TaMo2CN2 (Cm)

The starting structure is that of MoN (P-6m2), with 1/3 of the N replaced by C and 1/3 of the Mo replaced by Ta in one ordered arrangement.

The geometry is from PBEsol (VASP, 520 eV cutoff) under symmetry constraints. Values from the machine-learned potential PET-OMat-S follow a separate relaxation.

Computing times, on virtual CPUs of a shared server
Method | k-points | One run
PBEsol (VASP) | 13×13×6 | 2.7 min on 4 CPUs
PET-OMat-S | n/a | under 1 s on 1 CPU
One run is the wall time to compute the 6-atom cell from scratch, at fixed geometry with those k-points, plus any analysis of its bands, orbitals and charges, which differs between methods.

The density of states is a broadened average over interpolated bands, and can be 20% or more from the value at the Fermi level itself. The formation energy's elemental references include diamond-cubic C. The k-mesh alone can make changes of about 3% in the density of states, so its trend here is hardly resolved.

The crystal is monoclinic (Cm). Its primitive cell in JSON:
{"lattice_angstrom": [[-0.8185, -1.4493, -3.7029], [-0.8185, 1.4493, -3.7029], [5.7392, 0.0, 0.0003]], "species": ["C", "N", "N", "Mo", "Mo", "Ta"], "fractional": [[0.0574, 0.0574, 0.3915], [0.7225, 0.7225, 0.0549], [0.388, 0.388, 0.7216], [0.0007, 0.0007, 0.9964], [0.6651, 0.6651, 0.6682], [0.333, 0.333, 0.3341]]}

At 0 K, PET-OMat-S finds no imaginary vibration in a supercell of 48 atoms.

Formation energy (eV/atom): PBEsol gives −0.705, PET-OMat-S gives −0.591
Volume per atom (Å³): PBEsol gives 10.27, PET-OMat-S gives 10.53
Bulk modulus (GPa): PET-OMat-S gives 348
Density of states at E_F (states/eV per atom): PBEsol gives 0.29

It has no band gap in PBEsol, and the states at the Fermi level are mainly Mo d.